Relaxed structures: ZrCu2In

In ZrCu2In, every In atom was replaced by Al or Zn. Each began in the structure of ZrCu2In, and the atoms and the lattice relaxed within its symmetry.

ZrCu2Al (Fm-3m), relaxed in LDA (GPAW):
{"group": "Fm-3m", "cell": {"a": 6.111}, "sites": [["Al", "4b", 0, 0, 0.5], ["Cu", "8c", 0.25, 0.25, 0.25], ["Zr", "4a", 0, 0, 0]]}

ZrCu2Al (Fm-3m), held on the lattice of ZrCu2In, relaxed in PBEsol (VASP):
{"group": "Fm-3m", "cell": {"a": 6.346}, "sites": [["Al", "4b", 0, 0, 0.5], ["Cu", "8c", 0.25, 0.25, 0.25], ["Zr", "4a", 0, 0, 0]]}

ZrCu2Al (Fm-3m), held on the lattice of ZrCu2In, relaxed in LDA (GPAW):
{"group": "Fm-3m", "cell": {"a": 6.269}, "sites": [["Al", "4b", 0, 0, 0.5], ["Cu", "8c", 0.25, 0.25, 0.25], ["Zr", "4a", 0, 0, 0]]}

ZrCu2Al (Fm-3m), held on the lattice of ZrCu2In, relaxed in r2SCAN (GPAW):
{"group": "Fm-3m", "cell": {"a": 6.385}, "sites": [["Al", "4b", 0, 0, 0.5], ["Cu", "8c", 0.25, 0.25, 0.25], ["Zr", "4a", 0, 0, 0]]}
